Relaxed structures: HfCo6Ge3Si3

A uniaxial stress strained HfCo6Ge3Si3 along [11-20]. Positive strain is tensile. The atoms and the rest of the lattice relaxed, so that the only stress is the imposed one.

HfCo6Ge3Si3 (P-6m2), -1.5% uniaxial strain along [11-20], relaxed in PBEsol (GPAW):
{"group": "Amm2", "cell": {"a": 7.654, "b": 4.841, "c": 8.543}, "sites": [["Co", "4c", 0.2465, 0, 0.5009], ["Co", "8f", 0.2476, 0.2487, 0.7494], ["Ge", "2a", 0, 0, 0.3324], ["Ge", "2b", 0.5, 0, 0.3341], ["Ge", "2b", 0.5, 0, 0.6659], ["Hf", "2a", 0, 0, 0.0002], ["Si", "2a", 0, 0, 0.6677], ["Si", "4c", 0.3412, 0, 0]]}

HfCo6Ge3Si3 (P-6m2), -0.75% uniaxial strain along [11-20], relaxed in PBEsol (GPAW):
{"group": "Amm2", "cell": {"a": 7.642, "b": 4.877, "c": 8.527}, "sites": [["Co", "4c", 0.2469, 0, 0.5009], ["Co", "8f", 0.2474, 0.2486, 0.7495], ["Ge", "2a", 0, 0, 0.3329], ["Ge", "2b", 0.5, 0, 0.3337], ["Ge", "2b", 0.5, 0, 0.6663], ["Hf", "2a", 0, 0, 0.0001], ["Si", "2a", 0, 0, 0.6672], ["Si", "4c", 0.3412, 0, 0]]}

HfCo6Ge3Si3 (P-6m2), +0.75% uniaxial strain along [11-20], relaxed in PBEsol (GPAW):
{"group": "Amm2", "cell": {"a": 7.619, "b": 4.951, "c": 8.498}, "sites": [["Co", "4c", 0.2475, 0, 0.499], ["Co", "8f", 0.2471, 0.2485, 0.2504], ["Ge", "2a", 0, 0, 0.6663], ["Ge", "2b", 0.5, 0, 0.333], ["Ge", "2b", 0.5, 0, 0.667], ["Hf", "2a", 0, 0, 0.0001], ["Si", "2a", 0, 0, 0.3338], ["Si", "4c", 0.3412, 0, 0]]}

HfCo6Ge3Si3 (P-6m2), +1.5% uniaxial strain along [11-20], relaxed in PBEsol (GPAW):
{"group": "Amm2", "cell": {"a": 7.607, "b": 4.988, "c": 8.484}, "sites": [["Co", "4c", 0.2478, 0, 0.499], ["Co", "8f", 0.247, 0.2484, 0.2504], ["Ge", "2a", 0, 0, 0.666], ["Ge", "2b", 0.5, 0, 0.3327], ["Ge", "2b", 0.5, 0, 0.6673], ["Hf", "2a", 0, 0, 0.0002], ["Si", "2a", 0, 0, 0.3343], ["Si", "4c", 0.3412, 0, 0]]}

HfCo6Ge3Si3 (P-6m2), +1.5% uniaxial strain along [11-20], other dimensions held, relaxed in PBEsol (GPAW):
{"group": "Amm2", "cell": {"a": 7.63, "b": 4.988, "c": 8.512}, "sites": [["Co", "4c", 0.2476, 0, 0.499], ["Co", "8f", 0.247, 0.2484, 0.2504], ["Ge", "2a", 0, 0, 0.6661], ["Ge", "2b", 0.5, 0, 0.3328], ["Ge", "2b", 0.5, 0, 0.6671], ["Hf", "2a", 0, 0, 0.0002], ["Si", "2a", 0, 0, 0.3341], ["Si", "4c", 0.3411, 0, 0]]}
